Computed properties of Na2MnSnO4 (P2/m)

The starting structure is a calculated one from the Alexandria database (agm004785573).

Method
r2SCAN: meta-GGA DFT (VASP), gave the structure
HSE06: hybrid DFT (VASP), at the r2SCAN geometry
PBEsol: plane-wave DFT (VASP), relaxed for itself
r2SCAN-L: meta-GGA DFT (VASP), at the r2SCAN geometry

Computing times, on virtual CPUs of a shared Intel Xeon server
Method | k-points | One run
r2SCAN (VASP) | 7×12×7 | not given
r2SCAN (GPAW) | 7×12×7 | 9.9 min on 8 CPUs
PBEsol (VASP) | 7×12×7 | not given
r2SCAN-L (VASP) | 7×12×7 | not given
HSE06 (VASP) | 4×7×4 | not given
One run is the wall time to compute the 8-atom cell from scratch, at fixed geometry with those k-points, plus any analysis of its bands, orbitals and charges, which differs between methods.

The formation energy's elemental references include antiferromagnetic fcc Mn. r2SCAN-L is an orbital-free form of r2SCAN, which takes the density's Laplacian in place of the kinetic energy density. r2SCAN-L typically makes a semiconductor's gap 0.8 eV too narrow. The density of states is a broadened average over interpolated bands, and can be 20% or more from the value at the Fermi level itself. The spins were started parallel.

Structure
The crystal is monoclinic, P2/m (No. 10), with a = 5.535 Å, b = 3.176 Å, c = 5.689 Å, β = 109.0°. Its sites are O 2m (0.255, 0, 0.705), 2n (0.276, 1/2, 0.285); Na 1a (0, 0, 0), 1e (1/2, 1/2, 0); Mn 1f (0, 1/2, 1/2); Sn 1g (1/2, 0, 1/2).

Properties
Property | r2SCAN | HSE06 | PBEsol | r2SCAN-L
Band gap (eV) | 0.28 | 1.66 | 0.00 | 0.00
Formation energy (eV/atom) | −1.937 | n/a | −1.654 | n/a
Spin moment per atom (μB) | 0.62 | 0.62 | 0.61 | 0.62
Volume per atom (Å³) | 11.82 | n/a | 11.91 | n/a
Density of states within 0.4 eV of E_F (states/eV per atom) | n/a | n/a | 0.15 | 0.14

The r2SCAN gap is so narrow that the bands may be crossed or inverted. In GPAW, r2SCAN gives a band gap of 0.16 eV.

Stability
In r2SCAN an antiparallel order lies 10 meV per Mn atom lower and has a gap of 0.42 eV.